Relaxed structures: CrBiO3

In CrBiO3, every Cr atom was replaced by Al, Sc, Fe or Ru. Each began in the structure of CrBiO3, and the atoms and the lattice relaxed within its symmetry.

CrBiO3 (Pm-3m), spin-polarized, unstable to distortion according to a learned potential, relaxed in PBEsol (our DFT code):
{"group": "Pm-3m", "cell": {"a": 3.827}, "sites": [["Bi", "1a", 0, 0, 0], ["Cr", "1b", 0.5, 0.5, 0.5], ["O", "3c", 0, 0.5, 0.5]]}

CrBiO3 (Pm-3m), spin-polarized, unstable to distortion according to a learned potential, relaxed in N12 (VASP):
{"group": "Pm-3m", "cell": {"a": 3.819}, "sites": [["Bi", "1a", 0, 0, 0], ["Cr", "1b", 0.5, 0.5, 0.5], ["O", "3c", 0, 0.5, 0.5]]}

AlBiO3 (Pm-3m), unstable to distortion according to a learned potential, relaxed in r2SCAN (our DFT code):
{"group": "Pm-3m", "cell": {"a": 3.757}, "sites": [["Al", "1b", 0.5, 0.5, 0.5], ["Bi", "1a", 0, 0, 0], ["O", "3c", 0, 0.5, 0.5]]}

AlBiO3 (Pm-3m), unstable to distortion according to a learned potential, relaxed in N12 (VASP):
{"group": "Pm-3m", "cell": {"a": 3.732}, "sites": [["Al", "1b", 0.5, 0.5, 0.5], ["Bi", "1a", 0, 0, 0], ["O", "3c", 0, 0.5, 0.5]]}

ScBiO3 (Pm-3m), unstable to distortion according to a learned potential, relaxed in r2SCAN (our DFT code):
{"group": "Pm-3m", "cell": {"a": 4.038}, "sites": [["Bi", "1a", 0, 0, 0], ["O", "3c", 0, 0.5, 0.5], ["Sc", "1b", 0.5, 0.5, 0.5]]}

ScBiO3 (Pm-3m), unstable to distortion according to a learned potential, relaxed in N12 (VASP):
{"group": "Pm-3m", "cell": {"a": 4.012}, "sites": [["Bi", "1a", 0, 0, 0], ["O", "3c", 0, 0.5, 0.5], ["Sc", "1b", 0.5, 0.5, 0.5]]}

FeBiO3 (Pm-3m), spin-polarized, not the ground state, unstable to distortion according to a learned potential, relaxed in r2SCAN (our DFT code):
{"group": "Pm-3m", "cell": {"a": 3.895}, "sites": [["Bi", "1a", 0, 0, 0], ["Fe", "1b", 0.5, 0.5, 0.5], ["O", "3c", 0, 0.5, 0.5]]}

FeBiO3 (Pm-3m), spin-polarized, not the ground state, unstable to distortion according to a learned potential, relaxed in PBEsol (our DFT code):
{"group": "Pm-3m", "cell": {"a": 3.872}, "sites": [["Bi", "1a", 0, 0, 0], ["Fe", "1b", 0.5, 0.5, 0.5], ["O", "3c", 0, 0.5, 0.5]]}

RuBiO3 (Pm-3m), unstable to distortion according to a learned potential, relaxed in r2SCAN (our DFT code):
{"group": "Pm-3m", "cell": {"a": 3.948}, "sites": [["Bi", "1a", 0, 0, 0], ["O", "3c", 0, 0.5, 0.5], ["Ru", "1b", 0.5, 0.5, 0.5]]}

RuBiO3 (Pm-3m), unstable to distortion according to a learned potential, relaxed in PBEsol (our DFT code):
{"group": "Pm-3m", "cell": {"a": 3.925}, "sites": [["Bi", "1a", 0, 0, 0], ["O", "3c", 0, 0.5, 0.5], ["Ru", "1b", 0.5, 0.5, 0.5]]}

RuBiO3 (Pm-3m), unstable to distortion according to a learned potential, relaxed in N12 (VASP):
{"group": "Pm-3m", "cell": {"a": 3.926}, "sites": [["Bi", "1a", 0, 0, 0], ["O", "3c", 0, 0.5, 0.5], ["Ru", "1b", 0.5, 0.5, 0.5]]}

RuBiO3 (Pm-3m), held on the lattice of CrBiO3, relaxed in r2SCAN (our DFT code):
{"group": "Pm-3m", "cell": {"a": 3.853}, "sites": [["Bi", "1a", 0, 0, 0], ["O", "3c", 0, 0.5, 0.5], ["Ru", "1b", 0.5, 0.5, 0.5]]}

RuBiO3 (Pm-3m), held on the lattice of CrBiO3, relaxed in PBEsol (our DFT code):
{"group": "Pm-3m", "cell": {"a": 3.827}, "sites": [["Bi", "1a", 0, 0, 0], ["O", "3c", 0, 0.5, 0.5], ["Ru", "1b", 0.5, 0.5, 0.5]]}

RuBiO3 (Pm-3m), held on the lattice of CrBiO3, relaxed in N12 (VASP):
{"group": "Pm-3m", "cell": {"a": 3.819}, "sites": [["Bi", "1a", 0, 0, 0], ["O", "3c", 0, 0.5, 0.5], ["Ru", "1b", 0.5, 0.5, 0.5]]}
